Relaxed structures: InGaAlSb3

One point defect at a time was put into InGaAlSb3: Al vacancy (site 1 of 2); In vacancy (site 2 of 2); Ga-on-In antisite (site 2 of 2). The perfect cell has 24 atoms. Its lattice was held, and the atoms relaxed.

InGaAlSb3 (P1), relaxed in PBEsol (VASP):
24
Lattice="-0.004 4.4187 7.2609 0.004 4.4187 -7.2609 -11.4898 -2.2093 0.0064" pbc="T T T"
In -8.901 2.209 -3.639
Ga -1.377 2.211 -3.627
Al -5.05 4.42 -3.62
Sb -10.363 0 -2.794
Sb -10.363 4.418 -2.794
Sb -6.249 2.21 -2.685
Sb -2.55 4.421 -2.674
In -10.267 0 -0.001
Ga -2.596 -0.001 0.017
Al -6.279 2.208 -0.006
In -10.267 4.419 -0.001
Ga -2.596 4.418 0.017
Al -6.279 6.626 -0.006
Sb -8.796 2.209 0.832
Sb -8.796 6.628 0.832
Sb -5.086 -0.002 0.942
Sb -5.086 4.417 0.942
Sb -1.417 2.209 0.96
Sb -1.417 6.628 0.96
In -8.905 2.209 3.622
Ga -1.381 2.211 3.634
Al -5.054 4.42 3.641
Sb -6.253 2.21 4.576
Sb -2.554 4.421 4.587

A neutral Al vacancy (site 1 of 2) in InGaAlSb3 (P1), 24-atom cell, relaxed in PBEsol (VASP):
23
Lattice="-0.004 4.4187 7.2609 0.004 4.4187 -7.2609 -11.4898 -2.2093 0.0064" pbc="T T T"
In -8.704 2.247 -3.617
Ga -1.451 2.25 -3.642
Sb -10.348 0.054 -2.806
Sb -10.417 4.365 -2.819
Sb -2.978 4.37 -2.766
Sb -5.978 2.43 -2.707
Ga -2.671 4.41 -0.065
In -10.267 0.008 0.005
Ga -2.705 -0.014 0.013
Al -6.184 2.125 -0.023
In -10.27 4.41 -0.008
Al -6.188 6.737 -0.036
Sb -8.741 2.209 0.845
Sb -8.744 6.629 0.82
Sb -1.46 2.202 0.919
Sb -1.454 6.611 0.928
Sb -5.134 4.434 0.973
Sb -5.07 0.008 1.258
Ga -1.513 2.12 3.603
In -8.824 2.181 3.663
Al -5.095 4.441 3.68
Sb -6.079 2.073 4.536
Sb -2.554 4.402 4.581

A neutral In vacancy (site 2 of 2) in InGaAlSb3 (P1), 24-atom cell, relaxed in PBEsol (VASP):
23
Lattice="-0.004 4.4187 7.2609 0.004 4.4187 -7.2609 -11.4898 -2.2093 0.0064" pbc="T T T"
In -8.955 2.27 -3.77
Ga -1.337 2.204 -3.728
Al -5.058 4.421 -3.611
Sb -10.34 0 -2.76
Sb -6.29 2.205 -2.695
Sb -2.515 4.401 -2.666
Sb -10.262 4.416 -2.368
Al -6.388 2.243 0.018
Al -6.428 6.607 0.018
In -10.159 -0.007 0.074
Ga -2.55 -0.042 0.066
Ga -2.496 4.475 0.05
Sb -9.028 2.591 0.662
Sb -9.056 6.216 0.655
Sb -1.098 6.64 0.831
Sb -5.146 -0.012 0.935
Sb -5.062 4.44 0.923
Sb -1.369 2.208 1.032
In -8.963 2.141 3.498
Al -5.047 4.416 3.637
Ga -1.245 2.21 3.747
Sb -6.3 2.217 4.564
Sb -2.52 4.438 4.607

A neutral Ga-on-In antisite (site 2 of 2) in InGaAlSb3 (P1), 24-atom cell, relaxed in PBEsol (VASP):
24
Lattice="-0.004 4.4187 7.2609 0.004 4.4187 -7.2609 -11.4898 -2.2093 0.0064" pbc="T T T"
Ga -1.35 2.211 -3.675
In -8.917 2.213 -3.64
Al -5.052 4.419 -3.625
Sb -10.362 0 -2.781
Sb -6.258 2.21 -2.69
Sb -10.34 4.421 -2.672
Sb -2.542 4.404 -2.687
In -10.271 -0.002 0.01
Ga -2.584 -0.002 0.016
Al -6.308 2.226 -0.002
Ga -10.252 4.418 -0.002
Ga -2.557 4.416 0.012
Al -6.327 6.609 -0.008
Sb -8.869 2.292 0.807
Sb -8.876 6.542 0.812
Sb -5.109 -0.012 0.93
Sb -5.065 4.428 0.931
Sb -1.3 6.629 0.898
Sb -1.411 2.204 0.999
In -8.92 2.208 3.617
Al -5.051 4.422 3.636
Ga -1.353 2.211 3.686
Sb -6.261 2.211 4.566
Sb -2.546 4.437 4.578
